Relaxed structures: PtNiCu6

In PtNiCu6, one Pt atom in 4 was replaced by Fe or Au. All runs used one cell of 32 atoms, in which the atoms and the lattice relaxed.

Fe substituting for Pt in PtNiCu6 (P4/mmm), 1 in 4, spin-polarized, relaxed in PBEsol (VASP):
{"group": "I4/mmm", "cell": {"a": 7.192, "c": 14.376}, "sites": [["Cu", "8f", 0.25, 0.25, 0.25], ["Cu", "8h", 0.2458, 0.2458, 0], ["Cu", "16n", 0, 0.2473, 0.1289], ["Cu", "16n", 0, 0.2498, 0.3697], ["Fe", "2a", 0, 0, 0], ["Ni", "4d", 0, 0.5, 0.25], ["Ni", "4e", 0, 0, 0.2492], ["Pt", "2b", 0, 0, 0.5], ["Pt", "4c", 0, 0.5, 0]]}

Au substituting for Pt in PtNiCu6 (P4/mmm), 1 in 4, relaxed in PBEsol (VASP):
{"group": "I4/mmm", "cell": {"a": 7.243, "c": 14.363}, "sites": [["Au", "2a", 0, 0, 0], ["Cu", "8f", 0.25, 0.25, 0.25], ["Cu", "8h", 0.2485, 0.2485, 0.5], ["Cu", "16n", 0, 0.2497, 0.3695], ["Cu", "16n", 0, 0.2518, 0.1312], ["Ni", "4d", 0, 0.5, 0.25], ["Ni", "4e", 0, 0, 0.2496], ["Pt", "2b", 0, 0, 0.5], ["Pt", "4c", 0, 0.5, 0]]}
